Relaxed structures from a DFT study of La on Si's site in Si3N4 (P63/m); La relaxed off the site, like an interstitial beside a vacancy

They can include metastable forms, forms that only their symmetry keeps from distorting, and reference structures, such as a clean host or a free molecule. Many lattices were held, and may come from another functional.

A supercell with the defect (1 La, 48 N and 35 Si atoms, charge -1), relaxed in r2SCAN:
84
Lattice="3.8027 -6.5864 5.8111 -7.6053 0 5.8111 -3.8027 -6.5864 -5.8111" pbc="T T T"
La -3.852 -6.105 -5.11
N -2.805 -8.756 -2.182
N -2.359 -4.576 -2.199
N -6.358 -6.432 -2.134
N -1.098 -11.213 -0.857
Si -3.598 -9.254 -0.715
N -5.185 -8.542 -0.734
N -9.032 -6.773 -0.708
N -1.466 -6.783 -0.732
Si -6.173 -5.445 -0.726
Si -1.587 -5.075 -0.734
N -4.74 -4.5 -0.72
N -1.359 -1.893 -0.712
N -7.574 -8.807 0.714
N -2.82 -8.742 0.722
N 0.002 -8.7 0.739
Si -5.992 -8.106 0.735
Si -8.895 -7.751 0.736
Si -1.336 -7.791 0.726
N -6.209 -6.388 0.741
N -2.383 -4.566 0.727
Si -3.995 -3.959 0.716
N -3.857 -2.233 0.731
Si -2.309 -1.562 0.718
Si -2.539 -12.01 2.243
Si -5.441 -11.649 2.191
N -3.872 -10.954 2.171
Si -3.598 -9.245 2.169
N -5.191 -8.554 2.19
N -9.031 -6.78 2.181
N -1.473 -6.787 2.178
Si -6.172 -5.449 2.198
Si 1.394 -5.449 2.159
Si -1.589 -5.086 2.177
Si -9.064 -4.988 2.18
N -4.768 -4.457 2.175
N -7.485 -4.359 2.243
N 0.002 -4.392 2.171
Si 0.212 -2.696 2.188
Si -7.384 -2.639 2.186
N -1.359 -1.895 2.156
N -1.064 -11.248 2.314
Si -0.207 -10.569 3.566
N -7.63 -8.802 3.628
N -2.783 -8.751 3.615
Si 1.544 -8.136 3.592
Si -1.37 -7.755 3.604
N -6.197 -6.398 3.641
N 1.243 -6.438 3.576
N -2.427 -4.599 3.627
Si -4.01 -3.92 3.625
N -3.817 -2.211 3.611
Si -2.24 -1.524 3.642
Si -5.176 -1.14 3.638
N -6.217 -11.199 3.664
Si -7.847 -10.534 3.702
N -0.024 -8.841 3.655
Si -6.034 -8.135 3.657
Si -8.992 -7.746 3.655
N -6.587 -2.141 3.652
N -3.686 -10.943 5.035
Si 1.253 -5.431 5.005
Si -5.265 -11.565 5.092
Si -3.579 -9.225 5.071
N -5.163 -8.563 5.081
N -1.422 -6.8 5.074
Si -6.208 -5.444 5.093
Si -1.634 -5.08 5.082
N -7.594 -4.391 5.1
N -4.829 -4.387 5.068
N -0.076 -4.371 5.076
Si -7.394 -2.689 5.08
N -5.97 -11.148 6.544
N -2.791 -8.742 6.538
Si -6.082 -8.149 6.535
Si -1.404 -7.733 6.532
N -6.105 -6.362 6.524
N 1.265 -6.399 6.533
N -2.463 -4.651 6.536
Si -4.028 -3.938 6.543
N -6.588 -2.121 6.541
N -5.156 -8.546 7.998
N -1.424 -6.789 7.992
N -4.82 -4.406 7.991

A supercell with the defect (1 La, 120 N and 89 Si atoms, charge -1), relaxed in r2SCAN:
210
Lattice="0 -13.1728 0 -11.408 -6.5864 0 0 0 -14.5277" pbc="T T T"
N -9.767 -17.727 -13.801
N -11.397 -15.287 -13.802
N -6.586 -15.336 -13.801
Si -9.877 -14.737 -13.801
Si -5.208 -14.319 -13.801
N -2.538 -12.977 -13.801
N -9.9 -12.941 -13.801
La -0.05 -12.671 -13.801
N -6.282 -11.242 -13.801
Si -7.837 -10.51 -13.801
N -7.571 -8.799 -13.802
N -10.388 -8.706 -13.801
N -2.816 -8.745 -13.801
Si -5.986 -8.103 -13.801
Si -1.329 -7.798 -13.801
Si -8.894 -7.745 -13.801
N -6.198 -6.382 -13.801
N -2.386 -4.574 -13.801
Si -3.99 -3.948 -13.801
N -3.85 -2.227 -13.802
Si -2.305 -1.549 -13.802
Si -10.014 -12.032 -12.358
N -11.405 -10.979 -12.351
Si -3.593 -9.251 -12.358
N -9.026 -6.772 -12.354
N -1.354 -1.887 -12.367
Si -9.068 -18.147 -12.349
Si -7.381 -15.81 -12.338
N -8.956 -15.136 -12.341
N -5.225 -13.38 -12.344
Si -2.545 -12.004 -12.278
Si -5.446 -11.659 -12.344
N -8.647 -10.954 -12.336
N -3.885 -10.955 -12.342
Si -11.195 -9.279 -12.343
N -5.185 -8.547 -12.341
N -1.461 -6.791 -12.341
Si -6.17 -5.439 -12.339
Si -1.587 -5.09 -12.346
N -4.757 -4.462 -12.348
N -7.486 -4.359 -12.287
N -1.082 -11.22 -12.214
Si -0.227 -10.545 -10.955
N -9.992 -17.775 -10.913
N -6.574 -15.332 -10.879
Si -9.834 -14.719 -10.916
Si -5.174 -14.325 -10.885
N -10.004 -12.976 -10.898
N -6.262 -11.212 -10.883
Si -7.832 -10.485 -10.886
N -7.614 -8.769 -10.89
N -2.795 -8.769 -10.895
N -0.015 -8.813 -10.885
N -10.402 -8.746 -10.898
Si -6.015 -8.108 -10.89
Si -1.38 -7.759 -10.912
Si -8.992 -7.728 -10.891
N -6.188 -6.387 -10.888
N -2.4 -4.593 -10.888
Si -3.995 -3.933 -10.891
N -3.809 -2.221 -10.909
Si -2.238 -1.518 -10.879
N -2.557 -13.011 -10.845
Si -9.198 -18.227 -9.448
Si -7.399 -15.841 -9.443
N -8.984 -15.143 -9.445
N -5.224 -13.378 -9.433
Si -10.029 -12.029 -9.448
Si -2.422 -12.019 -9.433
Si -5.399 -11.655 -9.439
N -11.404 -10.978 -9.441
N -8.638 -10.988 -9.437
N -3.81 -10.977 -9.433
N -1 -11.031 -9.432
Si -11.202 -9.263 -9.44
Si -3.593 -9.264 -9.445
N -5.185 -8.566 -9.439
N -9.019 -6.786 -9.44
N -1.411 -6.801 -9.446
Si -6.225 -5.431 -9.44
Si -1.583 -5.079 -9.442
N -7.599 -4.389 -9.43
N -4.81 -4.426 -9.442
N -1.375 -1.964 -9.443
N -10.024 -17.785 -7.988
N -6.588 -15.352 -7.987
Si -9.82 -14.7 -7.995
Si -5.19 -14.33 -7.988
N -9.999 -12.971 -7.99
N -2.403 -12.97 -7.979
N -6.238 -11.205 -7.987
Si -7.822 -10.499 -7.988
Si -0.21 -10.509 -7.997
N -10.395 -8.758 -7.99
N -7.611 -8.782 -7.988
N -2.79 -8.761 -7.99
N -0.002 -8.788 -7.985
Si -6.017 -8.109 -7.989
Si -8.99 -7.738 -7.99
Si -1.38 -7.749 -7.994
N -6.196 -6.385 -7.989
N -2.422 -4.619 -7.99
Si -4.007 -3.918 -7.99
N -3.805 -2.199 -7.993
Si -2.216 -1.515 -7.987
Si -9.194 -18.236 -6.538
Si -7.399 -15.849 -6.538
N -8.982 -15.143 -6.538
N -5.217 -13.38 -6.538
Si -10.028 -12.024 -6.538
Si -2.417 -12.015 -6.538
Si -5.396 -11.655 -6.538
N -8.63 -10.997 -6.538
N -3.805 -10.978 -6.538
N -1.013 -11.002 -6.537
Si -11.201 -9.264 -6.538
Si -3.593 -9.262 -6.538
N -5.182 -8.561 -6.538
N -9.016 -6.791 -6.538
N -1.41 -6.798 -6.537
Si -6.223 -5.433 -6.538
Si -1.59 -5.075 -6.538
N -7.6 -4.393 -6.538
N -4.815 -4.418 -6.538
N 0 -4.394 -6.538
N -1.379 -1.975 -6.538
N -10.024 -17.785 -5.087
N -6.588 -15.352 -5.089
Si -9.82 -14.7 -5.08
Si -5.19 -14.33 -5.087
N -9.999 -12.971 -5.085
N -2.403 -12.97 -5.096
N -6.238 -11.205 -5.088
Si -7.822 -10.499 -5.087
Si -0.21 -10.509 -5.078
N -10.395 -8.758 -5.085
N -7.611 -8.782 -5.086
N -2.79 -8.761 -5.085
N -0.002 -8.788 -5.089
Si -6.017 -8.109 -5.086
Si -8.99 -7.738 -5.086
Si -1.38 -7.749 -5.081
N -6.196 -6.385 -5.086
N -2.422 -4.619 -5.085
Si -4.007 -3.918 -5.085
N -3.805 -2.199 -5.082
Si -2.216 -1.515 -5.088
Si -9.198 -18.227 -3.627
Si -7.399 -15.841 -3.633
N -8.984 -15.143 -3.63
N -5.224 -13.378 -3.642
Si -10.029 -12.029 -3.627
Si -2.422 -12.019 -3.642
Si -5.399 -11.655 -3.636
N -11.404 -10.978 -3.634
N -8.638 -10.989 -3.638
N -3.81 -10.977 -3.642
N -1 -11.031 -3.643
Si -11.202 -9.263 -3.636
Si -3.593 -9.264 -3.63
N -5.185 -8.566 -3.636
N -9.019 -6.786 -3.635
N -1.411 -6.801 -3.629
Si -6.225 -5.431 -3.636
Si -1.583 -5.079 -3.633
N -7.599 -4.389 -3.646
N -4.81 -4.427 -3.633
N -1.375 -1.964 -3.632
N -9.992 -17.775 -2.162
N -6.574 -15.332 -2.197
Si -9.834 -14.719 -2.159
Si -5.174 -14.325 -2.19
N -10.004 -12.976 -2.177
N -2.557 -13.011 -2.23
N -6.262 -11.212 -2.192
Si -7.832 -10.485 -2.189
N -7.614 -8.769 -2.185
N -2.795 -8.769 -2.181
N -0.015 -8.813 -2.189
N -10.402 -8.746 -2.177
Si -6.015 -8.108 -2.186
Si -1.38 -7.759 -2.163
Si -8.992 -7.728 -2.184
N -6.188 -6.387 -2.187
N -2.4 -4.593 -2.186
Si -3.995 -3.933 -2.185
N -3.809 -2.221 -2.166
Si -2.238 -1.518 -2.196
Si -0.226 -10.545 -2.12
N -1.082 -11.221 -0.861
Si -2.545 -12.004 -0.797
N -7.486 -4.359 -0.788
Si -9.068 -18.148 -0.727
Si -7.381 -15.81 -0.737
N -8.956 -15.136 -0.734
N -5.225 -13.38 -0.732
Si -10.014 -12.032 -0.717
Si -5.446 -11.659 -0.731
N -11.405 -10.979 -0.723
N -8.647 -10.954 -0.739
N -3.885 -10.955 -0.733
Si -11.195 -9.279 -0.732
Si -3.593 -9.251 -0.717
N -5.185 -8.547 -0.734
N -9.026 -6.772 -0.721
N -1.461 -6.791 -0.734
Si -6.17 -5.439 -0.737
Si -1.587 -5.09 -0.729
N -4.757 -4.462 -0.727
N -1.354 -1.887 -0.709

A supercell with the defect (1 La, 48 N and 35 Si atoms, charge -1), relaxed in HSE06:
84
Lattice="3.7991 -6.5802 5.8041 -7.5982 0 5.8041 -3.7991 -6.5802 -5.8041" pbc="T T T"
La -3.85 -6.103 -5.104
N -2.802 -8.747 -2.179
N -2.358 -4.569 -2.195
N -6.359 -6.43 -2.129
N -1.094 -11.216 -0.86
Si -3.595 -9.245 -0.713
N -5.181 -8.535 -0.733
N -9.029 -6.764 -0.707
N -1.465 -6.774 -0.731
Si -6.171 -5.442 -0.725
Si -1.586 -5.067 -0.733
N -4.738 -4.499 -0.718
N -1.357 -1.888 -0.712
N -7.57 -8.798 0.713
N -2.819 -8.73 0.721
N 0.001 -8.687 0.738
Si -5.989 -8.1 0.734
Si -1.336 -7.78 0.725
Si -8.888 -7.74 0.735
N -6.207 -6.384 0.74
N -2.381 -4.559 0.726
Si -3.994 -3.955 0.715
N -3.854 -2.231 0.731
Si -2.306 -1.563 0.717
Si -2.539 -12.003 2.241
Si -5.435 -11.634 2.188
N -3.866 -10.943 2.167
Si -3.594 -9.235 2.167
N -5.188 -8.546 2.188
N -9.028 -6.772 2.179
N -1.473 -6.778 2.175
Si -6.169 -5.446 2.195
Si 1.389 -5.445 2.157
Si -1.588 -5.078 2.175
Si -9.058 -4.982 2.177
N -4.766 -4.456 2.173
N -7.479 -4.355 2.24
N 0.001 -4.387 2.168
Si 0.213 -2.693 2.186
Si -7.377 -2.637 2.182
N -1.357 -1.891 2.154
N -1.06 -11.252 2.315
Si -0.21 -10.562 3.564
N -7.625 -8.795 3.623
N -2.78 -8.741 3.611
Si 1.541 -8.133 3.587
Si -1.367 -7.746 3.599
N -6.194 -6.394 3.637
N 1.235 -6.436 3.571
N -2.426 -4.592 3.623
Si -4.009 -3.917 3.621
N -3.815 -2.21 3.607
N -6.58 -2.138 3.647
Si -2.239 -1.525 3.638
Si -5.17 -1.136 3.633
N -6.211 -11.185 3.658
Si -7.843 -10.526 3.696
N -0.026 -8.836 3.652
Si -6.03 -8.13 3.653
Si -8.984 -7.737 3.651
N -3.684 -10.932 5.029
Si 1.25 -5.432 4.998
Si -5.263 -11.551 5.086
Si -3.576 -9.216 5.065
N -5.159 -8.556 5.075
N -1.419 -6.792 5.068
Si -6.205 -5.44 5.087
Si -1.632 -5.073 5.076
N -7.587 -4.385 5.095
N -4.827 -4.384 5.062
N -0.075 -4.367 5.07
Si -7.386 -2.686 5.073
N -5.969 -11.14 6.536
N -2.787 -8.733 6.53
Si -6.076 -8.141 6.528
Si -1.401 -7.724 6.524
N -6.1 -6.356 6.517
N 1.264 -6.396 6.526
N -2.462 -4.645 6.528
Si -4.027 -3.934 6.535
N -6.584 -2.114 6.533
N -5.151 -8.539 7.988
N -1.422 -6.78 7.981
N -4.819 -4.402 7.981

A supercell with the defect (1 La, 48 N and 35 Si atoms, charge -1), relaxed in PBEsol:
84
Lattice="3.8129 -6.6042 5.8211 -7.6259 0 5.8211 -3.8129 -6.6042 -5.8211" pbc="T T T"
La -3.865 -6.136 -5.119
N -2.802 -8.778 -2.184
N -2.37 -4.572 -2.199
N -6.394 -6.461 -2.137
N -1.095 -11.264 -0.847
Si -3.598 -9.28 -0.715
N -5.193 -8.572 -0.736
N -9.067 -6.775 -0.708
N -1.465 -6.791 -0.73
Si -6.202 -5.469 -0.728
Si -1.594 -5.076 -0.734
N -4.762 -4.52 -0.724
N -1.351 -1.896 -0.715
N -7.599 -8.83 0.714
N -2.821 -8.757 0.723
N -0.003 -8.746 0.743
Si -6.008 -8.139 0.736
Si -8.915 -7.757 0.738
Si -1.332 -7.806 0.727
N -6.239 -6.416 0.741
N -2.393 -4.562 0.728
Si -4.019 -3.968 0.716
N -3.868 -2.239 0.734
Si -2.308 -1.579 0.719
Si -2.55 -12.056 2.244
Si -5.457 -11.665 2.194
N -3.877 -10.981 2.172
Si -3.597 -9.269 2.173
N -5.201 -8.584 2.195
N -9.065 -6.784 2.186
N -1.474 -6.796 2.178
Si -6.201 -5.473 2.201
Si 1.387 -5.473 2.164
Si -1.597 -5.088 2.181
Si -9.102 -4.988 2.181
N -4.792 -4.476 2.178
N -7.51 -4.37 2.245
N 0.002 -4.403 2.175
Si 0.226 -2.703 2.191
Si -7.393 -2.647 2.189
N -1.351 -1.899 2.16
N -1.059 -11.303 2.307
Si -0.218 -10.602 3.57
N -7.654 -8.827 3.634
N -2.779 -8.771 3.621
Si 1.552 -8.172 3.599
Si -1.362 -7.766 3.609
N 1.231 -6.469 3.583
N -6.224 -6.427 3.648
N -2.439 -4.599 3.632
Si -4.034 -3.929 3.631
N -3.829 -2.217 3.616
Si -2.243 -1.539 3.647
Si -5.181 -1.129 3.645
N -6.239 -11.213 3.668
Si -7.88 -10.563 3.712
N -0.025 -8.87 3.665
Si -6.05 -8.169 3.665
Si -9.011 -7.756 3.661
N -6.592 -2.144 3.657
N -3.701 -10.971 5.046
Si 1.252 -5.461 5.017
Si -5.293 -11.58 5.103
Si -3.579 -9.25 5.08
N -5.173 -8.594 5.091
N -1.421 -6.807 5.081
Si -6.236 -5.468 5.102
Si -1.64 -5.081 5.091
N -7.615 -4.4 5.111
N -4.855 -4.402 5.077
N -0.072 -4.382 5.086
Si -7.401 -2.695 5.088
N -2.787 -8.763 6.549
Si -6.1 -8.186 6.548
Si -1.399 -7.742 6.543
N -6.129 -6.392 6.537
N 1.267 -6.429 6.545
N -2.477 -4.653 6.547
N -6.017 -11.163 6.555
Si -4.053 -3.947 6.555
N -6.598 -2.118 6.553
N -5.163 -8.576 8.01
N -1.424 -6.793 8.005
N -4.846 -4.42 8.008
